Relaxed structures: Mg3ZnSe2Te2

Superlattices of Mg3ZnSe2Te2 and Mg3ZnS2Te2 were built with (010) interfaces. Each has n planes of Se and then n of S, and n was varied. Indices refer to the conventional cell of the ordered crystal (Pmm2). On the tetragonal axes of the simpler crystal in which Zn and Mg aren't told apart, (010) is of the type {100}. Each stands free: its atoms and lattice relaxed, so the two kinds of layer share one in-plane lattice. The two pure crystals are given unstrained, in the same structure.

Mg3ZnSe2Te2 (Pmm2), relaxed in HSE06:
{"group": "Pmm2", "cell": {"a": 4.325, "b": 8.724, "c": 6.128}, "sites": [["Mg", "1b", 0, 0.5, 0.9748], ["Mg", "2h", 0.5, 0.2442, 0.5229], ["Se", "1c", 0.5, 0, 0.7664], ["Se", "1d", 0.5, 0.5, 0.7413], ["Te", "2g", 0, 0.2443, 0.242], ["Zn", "1a", 0, 0, 0.9876]]}

Mg3ZnSe2Te2 (Pmm2), relaxed in r2SCAN+D4:
{"group": "Pmm2", "cell": {"a": 4.301, "b": 8.686, "c": 6.093}, "sites": [["Mg", "1b", 0, 0.5, 0.9742], ["Mg", "2h", 0.5, 0.2436, 0.5236], ["Se", "1c", 0.5, 0, 0.7679], ["Se", "1d", 0.5, 0.5, 0.7403], ["Te", "2g", 0, 0.2437, 0.2413], ["Zn", "1a", 0, 0, 0.9878]]}

Mg3ZnSeSTe2 (Pmm2), 1 + 1 superlattice, relaxed in PBEsol:
{"group": "Pmm2", "cell": {"a": 4.247, "b": 8.582, "c": 6.016}, "sites": [["Mg", "1b", 0, 0.5, 0.9567], ["Mg", "2h", 0.5, 0.2525, 0.5302], ["S", "1d", 0.5, 0.5, 0.7419], ["Se", "1c", 0.5, 0, 0.7688], ["Te", "2g", 0, 0.2481, 0.2403], ["Zn", "1a", 0, 0, 0.9916]]}

Mg3ZnSeSTe2 (Pmm2), 1 + 1 superlattice, relaxed in r2SCAN:
{"group": "Pmm2", "cell": {"a": 4.271, "b": 8.605, "c": 6.041}, "sites": [["Mg", "1b", 0, 0.5, 0.9569], ["Mg", "2h", 0.5, 0.2528, 0.5297], ["S", "1d", 0.5, 0.5, 0.7426], ["Se", "1c", 0.5, 0, 0.7667], ["Te", "2g", 0, 0.2488, 0.2414], ["Zn", "1a", 0, 0, 0.9916]]}

Mg3ZnSeSTe2 (Pmm2), 1 + 1 superlattice, relaxed in r2SCAN+D4:
{"group": "Pmm2", "cell": {"a": 4.255, "b": 8.577, "c": 6.017}, "sites": [["Mg", "1b", 0, 0.5, 0.9568], ["Mg", "2h", 0.5, 0.2529, 0.5299], ["S", "1d", 0.5, 0.5, 0.7427], ["Se", "1c", 0.5, 0, 0.7664], ["Te", "2g", 0, 0.2489, 0.2414], ["Zn", "1a", 0, 0, 0.9914]]}

Mg3ZnSeSTe2 (Pm), 2 + 2 superlattice, relaxed in HSE06:
{"group": "Pm", "cell": {"a": 6.039, "b": 4.273, "c": 17.277, "beta": 90.0}, "sites": [["Mg", "1a", 0.0224, 0, 0.7483], ["Mg", "1a", 0.0422, 0, 0.2517], ["Mg", "1b", 0.4668, 0.5, 0.3777], ["Mg", "1b", 0.4688, 0.5, 0.6138], ["Mg", "1b", 0.4711, 0.5, 0.1305], ["Mg", "1b", 0.4723, 0.5, 0.878], ["S", "1b", 0.2335, 0.5, 0.4963], ["S", "1b", 0.2571, 0.5, 0.2534], ["Se", "1b", 0.2361, 0.5, 0.0038], ["Se", "1b", 0.2616, 0.5, 0.7465], ["Te", "1a", 0.758, 0, 0.3768], ["Te", "1a", 0.7582, 0, 0.6182], ["Te", "1a", 0.7585, 0, 0.8783], ["Te", "1a", 0.7586, 0, 0.1267], ["Zn", "1a", 0.0106, 0, 0.0023], ["Zn", "1a", 0.0242, 0, 0.4977]]}

Mg3ZnSeSTe2 (Pm), 2 + 2 superlattice, relaxed in PBEsol:
{"group": "Pm", "cell": {"a": 6.0, "b": 4.239, "c": 17.231, "beta": 90.01}, "sites": [["Mg", "1a", 0.0226, 0, 0.7483], ["Mg", "1a", 0.0425, 0, 0.2517], ["Mg", "1b", 0.4656, 0.5, 0.3784], ["Mg", "1b", 0.4676, 0.5, 0.6129], ["Mg", "1b", 0.4701, 0.5, 0.1302], ["Mg", "1b", 0.4711, 0.5, 0.8786], ["S", "1b", 0.2284, 0.5, 0.4961], ["S", "1b", 0.2587, 0.5, 0.2536], ["Se", "1b", 0.2327, 0.5, 0.004], ["Se", "1b", 0.2647, 0.5, 0.7463], ["Te", "1a", 0.7596, 0, 0.3774], ["Te", "1a", 0.7602, 0, 0.6174], ["Te", "1a", 0.7605, 0, 0.1259], ["Te", "1a", 0.7608, 0, 0.8791], ["Zn", "1a", 0.0105, 0, 0.0024], ["Zn", "1a", 0.0243, 0, 0.4976]]}

Mg3ZnSeSTe2 (Pm), 2 + 2 superlattice, relaxed in r2SCAN:
{"group": "Pm", "cell": {"a": 6.027, "b": 4.267, "c": 17.267, "beta": 90.0}, "sites": [["Mg", "1a", 0.0232, 0, 0.7483], ["Mg", "1a", 0.0427, 0, 0.2517], ["Mg", "1b", 0.4664, 0.5, 0.378], ["Mg", "1b", 0.4683, 0.5, 0.6137], ["Mg", "1b", 0.4707, 0.5, 0.1301], ["Mg", "1b", 0.4719, 0.5, 0.8783], ["S", "1b", 0.2316, 0.5, 0.4963], ["S", "1b", 0.258, 0.5, 0.2533], ["Se", "1b", 0.2345, 0.5, 0.0037], ["Se", "1b", 0.2625, 0.5, 0.7466], ["Te", "1a", 0.7587, 0, 0.3771], ["Te", "1a", 0.759, 0, 0.618], ["Te", "1a", 0.7593, 0, 0.1263], ["Te", "1a", 0.7593, 0, 0.8786], ["Zn", "1a", 0.0102, 0, 0.0023], ["Zn", "1a", 0.0237, 0, 0.4977]]}

Mg3ZnSeSTe2 (Pm), 2 + 2 superlattice, relaxed in r2SCAN+D4:
{"group": "Pm", "cell": {"a": 6.002, "b": 4.251, "c": 17.213, "beta": 90.0}, "sites": [["Mg", "1a", 0.023, 0, 0.7483], ["Mg", "1a", 0.0427, 0, 0.2517], ["Mg", "1b", 0.4662, 0.5, 0.378], ["Mg", "1b", 0.468, 0.5, 0.6136], ["Mg", "1b", 0.4705, 0.5, 0.1301], ["Mg", "1b", 0.4715, 0.5, 0.8782], ["S", "1b", 0.2315, 0.5, 0.4963], ["S", "1b", 0.258, 0.5, 0.2534], ["Se", "1b", 0.2348, 0.5, 0.0038], ["Se", "1b", 0.2628, 0.5, 0.7465], ["Te", "1a", 0.7586, 0, 0.3771], ["Te", "1a", 0.759, 0, 0.618], ["Te", "1a", 0.7593, 0, 0.1263], ["Te", "1a", 0.7594, 0, 0.8786], ["Zn", "1a", 0.0106, 0, 0.0023], ["Zn", "1a", 0.0242, 0, 0.4976]]}

Mg3ZnS2Te2 (Pmm2), relaxed in PBEsol:
{"group": "Pmm2", "cell": {"a": 4.19, "b": 8.528, "c": 5.913}, "sites": [["Mg", "1b", 0, 0.5, 0.9597], ["Mg", "2h", 0.5, 0.2431, 0.5389], ["S", "1c", 0.5, 0, 0.769], ["S", "1d", 0.5, 0.5, 0.7379], ["Te", "2g", 0, 0.244, 0.2395], ["Zn", "1a", 0, 0, 0.9767]]}

Mg3ZnS2Te2 (Pmm2), relaxed in r2SCAN:
{"group": "Pmm2", "cell": {"a": 4.218, "b": 8.544, "c": 5.942}, "sites": [["Mg", "1b", 0, 0.5, 0.9596], ["Mg", "2h", 0.5, 0.2437, 0.5378], ["S", "1c", 0.5, 0, 0.7665], ["S", "1d", 0.5, 0.5, 0.7395], ["Te", "2g", 0, 0.2448, 0.2407], ["Zn", "1a", 0, 0, 0.9773]]}

Mg3ZnS2Te2 (Pmm2), relaxed in r2SCAN+D4:
{"group": "Pmm2", "cell": {"a": 4.202, "b": 8.518, "c": 5.915}, "sites": [["Mg", "1b", 0, 0.5, 0.9596], ["Mg", "2h", 0.5, 0.2437, 0.5382], ["S", "1c", 0.5, 0, 0.7664], ["S", "1d", 0.5, 0.5, 0.7394], ["Te", "2g", 0, 0.2449, 0.2407], ["Zn", "1a", 0, 0, 0.9768]]}
